Relaxed structures: GaAl5P5As

One point defect at a time was put into GaAl5P5As: Al interstitial; Li interstitial. The perfect cell has 24 atoms. Its lattice was held, and the atoms relaxed.

GaAl5P5As (Pm), relaxed in r2SCAN+D3(BJ)-ATM:
{"group": "Pm", "cell": {"a": 6.719, "b": 3.884, "c": 9.504, "beta": 90.05}, "sites": [["Al", "1a", 0.5061, 0, 0.0043], ["Al", "1a", 0.8336, 0, 0.6669], ["Al", "1b", 0.3334, 0.5, 0.6598], ["Al", "1b", 0.6671, 0.5, 0.3354], ["Al", "1b", 0.994, 0.5, 0.002], ["As", "1b", 0.3329, 0.5, 0.9158], ["Ga", "1a", 0.1655, 0, 0.3315], ["P", "1a", 0.1653, 0, 0.5803], ["P", "1a", 0.5011, 0, 0.253], ["P", "1a", 0.8339, 0, 0.9169], ["P", "1b", 0.6685, 0.5, 0.5838], ["P", "1b", 0.9985, 0.5, 0.2503]]}

A neutral Al interstitial in GaAl5P5As (Pm), 24-atom cell, relaxed in r2SCAN:
25
Lattice="6.7427 3.8961 -0.0035 -6.7427 3.8961 0.0035 -0.0049 -3.8961 9.5411" pbc="T T T"
Al -0.059 3.867 0.032
Al 3.368 5.836 0.005
Al 6.66 3.897 0.051
P -1.167 1.942 0.83
As 2.234 3.85 0.811
P -1.142 5.821 0.806
As -4.546 3.877 0.875
Al -1.136 1.929 3.19
Al -1.125 5.815 3.169
Al 2.259 0.032 3.338
Al 2.267 3.809 3.258
P -5.611 1.879 3.934
P -2.219 -0.04 3.975
P -2.206 3.889 3.956
P 1.05 1.953 4.092
Ga 1.776 -0.461 5.905
Al -5.154 0.805 6.053
Al -2.294 -0.084 6.327
Al 4.324 0.058 6.296
Ga 0.851 2.028 6.519
P -0.118 -0.034 7.225
P -3.308 1.881 7.169
P 3.214 1.982 7.184
P -0.233 3.97 7.251
Al -3.365 1.889 9.542

A neutral Al interstitial in GaAl5P5As (Pm), 24-atom cell, relaxed in PBEsol:
25
Lattice="6.7281 3.8917 0.0038 -6.7281 3.8917 -0.0038 0.0054 -3.8917 9.5253" pbc="T T T"
Al -0.068 3.86 0.044
Al 6.643 3.904 0.062
P -1.174 1.942 0.842
As 2.229 3.841 0.803
P -1.136 5.822 0.8
As -4.533 3.884 0.857
Al -1.134 1.933 3.201
Al 2.263 3.796 3.244
Al -1.11 5.815 3.162
Al 2.249 0.052 3.314
P -5.581 1.886 3.914
P -2.214 -0.039 3.97
P -2.207 3.899 3.953
P 1.044 1.957 4.128
Ga 1.798 -0.464 5.888
Al -5.074 0.746 6.002
Al -2.277 -0.101 6.32
Al 4.347 0.088 6.301
Ga 0.772 1.994 6.557
P -3.261 1.895 7.131
P -0.112 -0.107 7.225
P 3.161 1.984 7.165
P -0.205 4.011 7.241
Al -3.337 1.892 9.496
Al 3.364 1.94 9.524

A neutral Al interstitial in GaAl5P5As (Pm), 24-atom cell, relaxed in r2SCAN+D3(BJ)-ATM:
25
Lattice="6.7187 3.8841 0.003 -6.7187 3.8841 -0.003 0.0042 -3.8841 9.5044" pbc="T T T"
Al -0.059 3.854 0.034
Al 3.355 5.821 0.009
Al 6.637 3.888 0.056
P -1.165 1.936 0.827
As 2.226 3.838 0.81
P -1.136 5.805 0.799
As -4.531 3.868 0.869
Al -1.128 1.924 3.179
Al 2.263 3.796 3.248
Al -1.113 5.799 3.154
Al 2.256 0.036 3.328
P -5.585 1.875 3.914
P -2.191 3.881 3.936
P -2.206 -0.039 3.957
P 1.048 1.949 4.083
Ga 1.777 -0.468 5.884
Al -5.116 0.788 6.018
Al -2.28 -0.088 6.301
Al 4.315 0.065 6.275
Ga 0.838 2.015 6.502
P -3.285 1.878 7.136
P -0.114 -0.048 7.198
P 3.198 1.978 7.16
P -0.226 3.967 7.221
Al -3.343 1.884 9.5

A neutral Li interstitial in GaAl5P5As (Pm), 24-atom cell, relaxed in r2SCAN:
25
Lattice="6.7427 3.8961 -0.0035 -6.7427 3.8961 0.0035 -0.0049 -3.8961 9.5411" pbc="T T T"
Al -0.023 0.039 0.011
Al -0.023 4.013 0.011
P -1.078 2.026 0.863
As -4.438 3.942 0.864
As 2.305 4.006 0.86
P -1.082 5.922 0.876
Li 1.162 2.026 1.677
Al 5.664 2.026 3.247
Al -1.124 2.026 3.289
Al 2.301 0.041 3.354
Al 2.301 4.011 3.354
P -2.194 0.067 4.047
P -2.194 3.985 4.047
P -5.603 2.026 4.087
P 1.151 2.026 4.079
Ga 1.162 -1.87 6.45
Al -2.202 0.084 6.412
Al 4.54 0.071 6.408
Ga 1.165 2.026 6.475
P 0.028 0.077 7.204
P -3.322 2.026 7.181
P 3.433 2.026 7.168
P 0.028 3.975 7.204
Al -3.256 -1.87 9.509
Al 3.49 -1.87 9.524

A neutral Li interstitial in GaAl5P5As (Pm), 24-atom cell, relaxed in PBEsol:
25
Lattice="6.7281 3.8917 0.0038 -6.7281 3.8917 -0.0038 0.0054 -3.8917 9.5253" pbc="T T T"
Al -0.022 0.039 0.013
Al -0.022 4.008 0.013
P -1.073 2.024 0.862
As -4.424 3.93 0.859
As 2.304 4.009 0.863
P -1.079 5.915 0.875
Li 1.165 2.024 1.677
Al 5.656 2.024 3.247
Al -1.119 2.024 3.281
Al 2.297 0.042 3.354
Al 2.297 4.005 3.354
P -2.184 0.066 4.037
P -2.184 3.982 4.037
P -5.589 2.024 4.08
P 1.15 2.024 4.081
Ga 1.165 -1.868 6.442
Al -2.19 0.087 6.397
Al 4.538 0.069 6.401
Ga 1.165 2.024 6.469
P 3.43 2.024 7.147
P 0.037 0.075 7.19
P -3.312 2.024 7.163
P 0.037 3.972 7.19
Al -3.23 -1.868 9.477
Al 3.491 -1.868 9.513

A neutral Li interstitial in GaAl5P5As (Pm), 24-atom cell, relaxed in r2SCAN+D3(BJ)-ATM:
25
Lattice="6.7187 3.8841 0.003 -6.7187 3.8841 -0.003 0.0042 -3.8841 9.5044" pbc="T T T"
Al -0.021 0.039 0.012
Al -0.021 4 0.012
P -1.073 2.02 0.86
As -4.421 3.929 0.856
As 2.298 3.995 0.859
P -1.077 5.904 0.872
Li 1.16 2.02 1.671
Al 5.647 2.02 3.24
Al 2.296 0.042 3.343
Al -1.118 2.02 3.276
Al 2.296 3.998 3.343
P -2.182 0.066 4.028
P -2.182 3.973 4.028
P -5.579 2.02 4.066
P 1.15 2.02 4.066
Ga 1.163 -1.864 6.427
Al -2.188 0.084 6.384
Al 4.531 0.071 6.387
Ga 1.166 2.02 6.452
P -3.305 2.02 7.149
P 3.426 2.02 7.142
P 0.035 0.076 7.176
P 0.035 3.963 7.176
Al -3.234 -1.864 9.469
Al 3.487 -1.864 9.492
